Relaxed structures: MgB2TiO6

One point defect at a time was put into MgB2TiO6: B vacancy; Mg-on-Ti antisite. The perfect cell has 40 atoms. Its lattice was held, and the atoms relaxed.

A neutral B vacancy in MgB2TiO6 (R-3), 40-atom cell, spin-polarized, relaxed in PBEsol (GPAW):
{"group": "R3", "cell": {"a": 9.317, "c": 14.546}, "sites": [["B", "3a", 0, 0, 0.7556], ["B", "9b", 0.0024, 0.5032, 0.246], ["B", "9b", 0.1601, 0.8258, 0.086], ["Mg", "3a", 0, 0, 0.0002], ["Mg", "9b", 0.1631, 0.3348, 0.3355], ["O", "9b", 0.0078, 0.1517, 0.7554], ["O", "9b", 0.0085, 0.658, 0.7505], ["O", "9b", 0.021, 0.1892, 0.0864], ["O", "9b", 0.0216, 0.843, 0.5794], ["O", "9b", 0.0257, 0.3423, 0.5806], ["O", "9b", 0.1558, 0.6799, 0.5807], ["O", "9b", 0.1598, 0.6761, 0.9141], ["O", "9b", 0.178, 0.4841, 0.0864], ["Ti", "3a", 0, 0, 0.4978], ["Ti", "9b", 0.1678, 0.3459, 0.8325]]}

A neutral Mg-on-Ti antisite in MgB2TiO6 (R-3), 40-atom cell, spin-polarized, relaxed in PBEsol (GPAW):
{"group": "R-3", "cell": {"a": 9.317, "c": 14.546}, "sites": [["B", "6c", 0, 0, 0.2469], ["B", "18f", 0.0003, 0.4978, 0.7525], ["Mg", "3a", 0, 0, 0], ["Mg", "3b", 0, 0, 0.5], ["Mg", "9e", 0, 0.5, 0], ["O", "18f", 0.0079, 0.6503, 0.7553], ["O", "18f", 0.0102, 0.1529, 0.7532], ["O", "18f", 0.0123, 0.1864, 0.087], ["O", "18f", 0.0212, 0.8347, 0.5857], ["Ti", "9d", 0, 0.5, 0.5]]}
